Relaxed structures: Cs2SCl4Br2

In Cs2SCl4Br2, a fraction x of the Cl atoms was replaced by I. Every composition used one cell of 9 atoms with 4 of these sites, and the atoms and the lattice relaxed.

Cs2SICl3Br2 (Fmm2), relaxed in PBEsol:
{"group": "Fmm2", "cell": {"a": 10.64, "b": 10.826, "c": 10.174}, "sites": [["Br", "8d", 0.2343, 0, 0.0045], ["Cl", "4a", 0, 0, 0.2332], ["Cl", "8c", 0, 0.2145, 0.0039], ["Cs", "8b", 0.25, 0.25, 0.2543], ["I", "4a", 0, 0, 0.7392], ["S", "4a", 0, 0, 0.0021]]}

Cs2SI2Cl2Br2 (Fmmm), relaxed in PBEsol:
{"group": "Fmmm", "cell": {"a": 8.804, "b": 11.623, "c": 11.758}, "sites": [["Br", "8i", 0, 0, 0.2111], ["Cl", "8h", 0, 0.2001, 0], ["Cs", "8f", 0.25, 0.25, 0.25], ["I", "8g", 0.1619, 0, 0.5], ["S", "4a", 0, 0, 0]]}

Cs2SI3ClBr2 (Fmm2), relaxed in PBEsol:
{"group": "Fmm2", "cell": {"a": 10.474, "b": 11.116, "c": 11.082}, "sites": [["Br", "8c", 0, 0.2248, 0.9957], ["Cl", "4a", 0, 0, 0.7824], ["Cs", "8b", 0.25, 0.25, 0.2485], ["I", "4a", 0, 0, 0.2375], ["I", "8d", 0.241, 0, 0.4973], ["S", "4a", 0, 0, 0.997]]}

Cs2SI4Br2 (I4/mmm), relaxed in PBEsol:
{"group": "I4/mmm", "cell": {"a": 7.738, "c": 11.234}, "sites": [["Br", "4e", 0, 0, 0.2224], ["Cs", "4d", 0, 0.5, 0.25], ["I", "8h", 0.2484, 0.2484, 0], ["S", "2a", 0, 0, 0]]}
